Relaxed structures: CrNiTe2

A uniaxial stress strained CrNiTe2 along [11-20]. Positive strain is tensile. The atoms and the rest of the lattice relaxed, so that the only stress is the imposed one.

CrNiTe2 (P-3m1), spin-polarized, relaxed in PBEsol (VASP):
{"group": "P-3m1", "cell": {"a": 3.944, "c": 5.616}, "sites": [["Cr", "1a", 0, 0, 0], ["Ni", "1b", 0, 0, 0.5], ["Te", "2d", "1/3", "2/3", 0.7417]]}

CrNiTe2 (P-3m1), -3% uniaxial strain along [11-20], spin-polarized, relaxed in PBEsol (VASP):
{"group": "C2/m", "cell": {"a": 6.88, "b": 3.825, "c": 5.692, "beta": 90.48}, "sites": [["Cr", "2a", 0, 0, 0], ["Ni", "2c", 0, 0, 0.5], ["Te", "4i", 0.1692, 0.5, 0.741]]}

CrNiTe2 (P-3m1), -1.5% uniaxial strain along [11-20], spin-polarized, relaxed in PBEsol (VASP):
{"group": "C2/m", "cell": {"a": 6.853, "b": 3.884, "c": 5.654, "beta": 90.25}, "sites": [["Cr", "2a", 0, 0, 0], ["Ni", "2c", 0, 0, 0.5], ["Te", "4i", 0.1678, 0.5, 0.7414]]}

CrNiTe2 (P-3m1), +1.5% uniaxial strain along [11-20], spin-polarized, relaxed in PBEsol (VASP):
{"group": "C2/m", "cell": {"a": 6.808, "b": 4.003, "c": 5.579, "beta": 90.28}, "sites": [["Cr", "2a", 0, 0, 0], ["Ni", "2c", 0, 0, 0.5], ["Te", "4i", 0.1656, 0.5, 0.2579]]}

CrNiTe2 (P-3m1), +3% uniaxial strain along [11-20], spin-polarized, relaxed in PBEsol (VASP):
{"group": "C2/m", "cell": {"a": 6.788, "b": 4.062, "c": 5.543, "beta": 90.59}, "sites": [["Cr", "2a", 0, 0, 0], ["Ni", "2c", 0, 0, 0.5], ["Te", "4i", 0.1646, 0.5, 0.2574]]}

CrNiTe2 (P-3m1), +3% uniaxial strain along [11-20], other dimensions held, spin-polarized, relaxed in PBEsol (VASP):
{"group": "C2/m", "cell": {"a": 6.831, "b": 4.062, "c": 5.616, "beta": 90.0}, "sites": [["Cr", "2a", 0, 0, 0], ["Ni", "2c", 0, 0, 0.5], ["Te", "4i", 0.1648, 0.5, 0.2579]]}
